Relaxed structures: NbRh2Zn

One point defect at a time was put into NbRh2Zn: Nb-on-Zn antisite; Rh-on-Nb antisite; Rh vacancy. The perfect cell has 32 atoms. Its lattice was held, and the atoms relaxed.

A neutral Nb-on-Zn antisite in NbRh2Zn (I4/mmm), 32-atom cell, relaxed in r2SCAN:
{"group": "I4/mmm", "cell": {"a": 8.165, "c": 13.974}, "sites": [["Nb", "2a", 0, 0, 0], ["Nb", "4d", 0, 0.5, 0.25], ["Nb", "4e", 0, 0, 0.2532], ["Nb", "8h", 0.249, 0.249, 0.5], ["Rh", "16n", 0, 0.2488, 0.1286], ["Rh", "16n", 0, 0.2527, 0.3741], ["Zn", "2b", 0, 0, 0.5], ["Zn", "4c", 0, 0.5, 0], ["Zn", "8f", 0.25, 0.25, 0.25]]}

A neutral Nb-on-Zn antisite in NbRh2Zn (I4/mmm), 32-atom cell, relaxed in PBEsol:
{"group": "I4/mmm", "cell": {"a": 8.083, "c": 14.025}, "sites": [["Nb", "2a", 0, 0, 0], ["Nb", "4d", 0, 0.5, 0.25], ["Nb", "4e", 0, 0, 0.2522], ["Nb", "8h", 0.248, 0.248, 0.5], ["Rh", "16n", 0, 0.2492, 0.1277], ["Rh", "16n", 0, 0.2524, 0.3739], ["Zn", "2b", 0, 0, 0.5], ["Zn", "4c", 0, 0.5, 0], ["Zn", "8f", 0.25, 0.25, 0.25]]}

A neutral Rh-on-Nb antisite in NbRh2Zn (I4/mmm), 32-atom cell, relaxed in r2SCAN:
{"group": "I4/mmm", "cell": {"a": 8.165, "c": 13.974}, "sites": [["Nb", "2b", 0, 0, 0.5], ["Nb", "4c", 0, 0.5, 0], ["Nb", "8f", 0.25, 0.25, 0.25], ["Rh", "2a", 0, 0, 0], ["Rh", "16n", 0, 0.2475, 0.1275], ["Rh", "16n", 0, 0.2497, 0.3771], ["Zn", "4d", 0, 0.5, 0.25], ["Zn", "4e", 0, 0, 0.2528], ["Zn", "8h", 0.2413, 0.2413, 0]]}

A neutral Rh-on-Nb antisite in NbRh2Zn (I4/mmm), 32-atom cell, relaxed in PBEsol:
{"group": "I4/mmm", "cell": {"a": 8.083, "c": 14.025}, "sites": [["Nb", "2b", 0, 0, 0.5], ["Nb", "4c", 0, 0.5, 0], ["Nb", "8f", 0.25, 0.25, 0.25], ["Rh", "2a", 0, 0, 0], ["Rh", "16n", 0, 0.2473, 0.1271], ["Rh", "16n", 0, 0.2497, 0.3768], ["Zn", "4d", 0, 0.5, 0.25], ["Zn", "4e", 0, 0, 0.2525], ["Zn", "8h", 0.242, 0.242, 0]]}

A neutral Rh vacancy in NbRh2Zn (I4/mmm), 32-atom cell, relaxed in r2SCAN:
{"group": "I-4m2", "cell": {"a": 8.165, "c": 13.974}, "sites": [["Nb", "8i", 0, 0.2488, 0.1206], ["Nb", "8i", 0, 0.2504, 0.6266], ["Rh", "2b", 0, 0, 0.5], ["Rh", "2c", 0, 0.5, 0.25], ["Rh", "2d", 0, 0.5, 0.75], ["Rh", "4e", 0, 0, 0.2456], ["Rh", "4f", 0, 0.5, 0.5023], ["Rh", "8g", 0.249, 0.249, 0.5], ["Rh", "8h", 0.2498, 0.2502, 0.25], ["Zn", "8i", 0, 0.2461, 0.8784], ["Zn", "8i", 0, 0.2501, 0.3737]]}

A neutral Rh vacancy in NbRh2Zn (I4/mmm), 32-atom cell, relaxed in PBEsol:
{"group": "I-4m2", "cell": {"a": 8.083, "c": 14.025}, "sites": [["Nb", "8i", 0, 0.2496, 0.3768], ["Nb", "8i", 0, 0.2508, 0.871], ["Rh", "2a", 0, 0, 0], ["Rh", "2b", 0, 0, 0.5], ["Rh", "2c", 0, 0.5, 0.25], ["Rh", "4e", 0, 0, 0.2524], ["Rh", "4f", 0, 0.5, 0.5041], ["Rh", "8g", 0.2496, 0.2496, 0], ["Rh", "8h", 0.2491, 0.2509, 0.25], ["Zn", "8i", 0, 0.2499, 0.1239], ["Zn", "8i", 0, 0.254, 0.6281]]}
